Tetragonal PrRhNiGeSb from first principles

This crystal was built from LaRhNiSnSb (P4/nmm) by replacing La by Pr, then replacing Sn by Ge.

PBEsol: plane-wave DFT (VASP), gave the structure
PET-OMat-S: machine-learned potential, relaxed for itself

Computing times, on virtual CPUs of a shared Intel Xeon server
Method | k-points | One run
PBEsol (VASP) | 7×7×3 | not given
PET-OMat-S | n/a | under 1 s on 1 CPU
PBEsol+DMFT (w2dynamics) | 8×8×4 | 14 min on 8 CPUs
One run is the wall time to compute the 10-atom cell from scratch, at fixed geometry with those k-points, plus any analysis of its bands, orbitals and charges, which differs between methods. DMFT's k-points and times are for primitive cells, which can have fewer atoms, and one run covers its bands and all the iterations of its loop.

Optical values are for the mean permittivity over polarisations, from direct transitions, broadened by 0.1 eV or more, and lack excitons, local fields and phonons. They have a k-mesh of their own (10×10×4), which can leave them a few per cent off. Free electrons have Gaussian fillings of 0.2 eV here, and an assumed damping of 0.1 eV. In tests on known metals, the reflectance of orange or red light was typically 5 points off, but up to 30 in coloured ones such as copper and gold. Where d or f shells are partly filled, semilocal DFT can put their empty levels several eV too low, or make an insulator a metal, and the spectrum is then far off. In tests on known crystals, the index and extinction at 193 nm were typically 0.1 off, and at times 0.6. PBEsol: Without U the 4f levels lie too near the Fermi level. The spins were started parallel, and another order may lie lower.

The crystal is tetragonal (P4/nmm). Its primitive cell in JSON:
{"lattice_angstrom": [[0.0, 0.0, 4.2275], [-4.2275, 0.0, 0.0], [0.0, -10.1187, 0.0]], "species": ["Ni", "Ni", "Rh", "Rh", "Ge", "Ge", "Sb", "Sb", "Pr", "Pr"], "fractional": [[0.5, 0.0, 0.6063], [0.0, 0.5, 0.3937], [0.0, 0.0, 0.0], [0.5, 0.5, 0.0], [0.0, 0.0, 0.5], [0.5, 0.5, 0.5], [0.5, 0.0, 0.8497], [0.0, 0.5, 0.1503], [0.5, 0.0, 0.2697], [0.0, 0.5, 0.7303]]}

Property | Method and value
Formation energy (eV/atom) | PBEsol gives −0.782, PET-OMat-S gives −0.783
Spin moment per atom (μB) | PBEsol gives 0.44
Volume per atom (Å³) | PBEsol gives 18.08, PET-OMat-S gives 19.05
Reflectance at 589 nm (%) | PBEsol gives 53.6
Refractive index at 589 nm | PBEsol gives 2.84
Extinction coefficient at 193 nm | PBEsol gives 1.94
Bulk modulus (GPa) | PET-OMat-S gives 113

It has no band gap in PBEsol, and the states at the Fermi level are mainly Pr f. Dynamical mean-field theory (PBEsol+DMFT in w2dynamics; U = 8.5 eV and J = 0.93 eV on Ni d; U = 4.5 eV and J = 0.67 eV on Rh d; a static U of 2 eV on Sb p; no 4f states) describes the paramagnet at 600 K. Such results depend on U and J, and some true Mott insulators stay metals. The paramagnet is a Fermi liquid. It has a mass enhancement of 1.1 and no large unscreened d moment.

At 0 K, PET-OMat-S finds no imaginary vibration in a supercell of 40 atoms.